Relaxed structures: AlAs

In AlAs, one Al atom in 27 was replaced by Be, Ga or Cd. All runs used one cell of 54 atoms, in which the atoms and the lattice relaxed.

Be substituting for Al in AlAs (F-43m), 1 in 27, relaxed in PBE (VASP):
{"group": "F-43m", "cell": {"a": 17.142}, "sites": [["Al", "16e", 0.1665, 0.1665, 0.3335], ["Al", "16e", 0.167, 0.167, 0.667], ["Al", "24f", 0, 0, 0.333], ["Al", "48h", 0.0015, 0.1648, 0.8352], ["As", "4c", 0.25, 0.25, 0.25], ["As", "16e", 0.078, 0.078, 0.922], ["As", "16e", 0.0834, 0.0834, 0.5834], ["As", "24g", 0.0828, 0.25, 0.75], ["As", "48h", 0.0833, 0.0833, 0.2495], ["Be", "4a", 0, 0, 0]]}

Ga substituting for Al in AlAs (F-43m), 1 in 27, relaxed in PBE (VASP):
{"group": "F-43m", "cell": {"a": 17.2}, "sites": [["Al", "16e", 0.1667, 0.1667, 0.6667], ["Al", "16e", 0.1667, 0.1667, 0.3333], ["Al", "24f", 0, 0, 0.3333], ["Al", "48h", 0.0001, 0.1667, 0.1667], ["As", "4c", 0.25, 0.25, 0.25], ["As", "16e", 0.0833, 0.0833, 0.5833], ["As", "16e", 0.0836, 0.0836, 0.9164], ["As", "24g", 0.0834, 0.25, 0.75], ["As", "48h", 0.0833, 0.0833, 0.25], ["Ga", "4a", 0, 0, 0]]}

Cd substituting for Al in AlAs (F-43m), 1 in 27, spin-polarized, relaxed in PBE (VASP):
{"group": "F-43m", "cell": {"a": 17.242}, "sites": [["Al", "16e", 0.1666, 0.1666, 0.6666], ["Al", "16e", 0.1666, 0.1666, 0.3334], ["Al", "24f", 0, 0, 0.3332], ["Al", "48h", 0.0003, 0.1671, 0.8329], ["As", "4c", 0.25, 0.25, 0.25], ["As", "16e", 0.0833, 0.0833, 0.5833], ["As", "16e", 0.0878, 0.0878, 0.9122], ["As", "24g", 0.0835, 0.25, 0.75], ["As", "48h", 0.0833, 0.0833, 0.2499], ["Cd", "4a", 0, 0, 0]]}
